Relaxed structures: Pd2Si

Hydrostatic pressure was applied to Pd2Si. The atoms and the lattice relaxed at each pressure.

Pd2Si (P63/mmc), unstable to distortion according to a learned potential, relaxed in r2SCAN (VASP):
{"group": "P6_3/mmc", "cell": {"a": 4.164, "c": 5.654}, "sites": [["Pd", "2a", 0, 0, 0], ["Pd", "2c", "1/3", "2/3", 0.25], ["Si", "2d", "1/3", "2/3", 0.75]]}

Pd2Si (P63/mmc), unstable to distortion according to a learned potential, relaxed in PBEsol (Quantum ESPRESSO):
{"group": "P6_3/mmc", "cell": {"a": 4.16, "c": 5.555}, "sites": [["Pd", "2a", 0, 0, 0], ["Pd", "2c", "1/3", "2/3", 0.25], ["Si", "2d", "1/3", "2/3", 0.75]]}

Pd2Si (P63/mmc), at 5 GPa, relaxed in r2SCAN (VASP):
{"group": "P6_3/mmc", "cell": {"a": 4.149, "c": 5.545}, "sites": [["Pd", "2a", 0, 0, 0], ["Pd", "2c", "1/3", "2/3", 0.25], ["Si", "2d", "1/3", "2/3", 0.75]]}

Pd2Si (P63/mmc), at 5 GPa, relaxed in PBEsol (Quantum ESPRESSO):
{"group": "P6_3/mmc", "cell": {"a": 4.14, "c": 5.474}, "sites": [["Pd", "2a", 0, 0, 0], ["Pd", "2c", "1/3", "2/3", 0.25], ["Si", "2d", "1/3", "2/3", 0.75]]}

Pd2Si (P63/mmc), at 10 GPa, relaxed in r2SCAN (VASP):
{"group": "P6_3/mmc", "cell": {"a": 4.132, "c": 5.465}, "sites": [["Pd", "2a", 0, 0, 0], ["Pd", "2c", "1/3", "2/3", 0.25], ["Si", "2d", "1/3", "2/3", 0.75]]}

Pd2Si (P63/mmc), at 10 GPa, relaxed in PBEsol (Quantum ESPRESSO):
{"group": "P6_3/mmc", "cell": {"a": 4.12, "c": 5.412}, "sites": [["Pd", "2a", 0, 0, 0], ["Pd", "2c", "1/3", "2/3", 0.25], ["Si", "2d", "1/3", "2/3", 0.75]]}

Pd2Si (P63/mmc), at 15 GPa, relaxed in r2SCAN (VASP):
{"group": "P6_3/mmc", "cell": {"a": 4.113, "c": 5.404}, "sites": [["Pd", "2a", 0, 0, 0], ["Pd", "2c", "1/3", "2/3", 0.25], ["Si", "2d", "1/3", "2/3", 0.75]]}

Pd2Si (P63/mmc), at 15 GPa, relaxed in PBEsol (Quantum ESPRESSO):
{"group": "P6_3/mmc", "cell": {"a": 4.1, "c": 5.361}, "sites": [["Pd", "2a", 0, 0, 0], ["Pd", "2c", "1/3", "2/3", 0.25], ["Si", "2d", "1/3", "2/3", 0.75]]}

Pd2Si (P63/mmc), at 20 GPa, relaxed in r2SCAN (VASP):
{"group": "P6_3/mmc", "cell": {"a": 4.095, "c": 5.354}, "sites": [["Pd", "2a", 0, 0, 0], ["Pd", "2c", "1/3", "2/3", 0.25], ["Si", "2d", "1/3", "2/3", 0.75]]}

Pd2Si (P63/mmc), at 20 GPa, relaxed in PBEsol (Quantum ESPRESSO):
{"group": "P6_3/mmc", "cell": {"a": 4.081, "c": 5.317}, "sites": [["Pd", "2a", 0, 0, 0], ["Pd", "2c", "1/3", "2/3", 0.25], ["Si", "2d", "1/3", "2/3", 0.75]]}
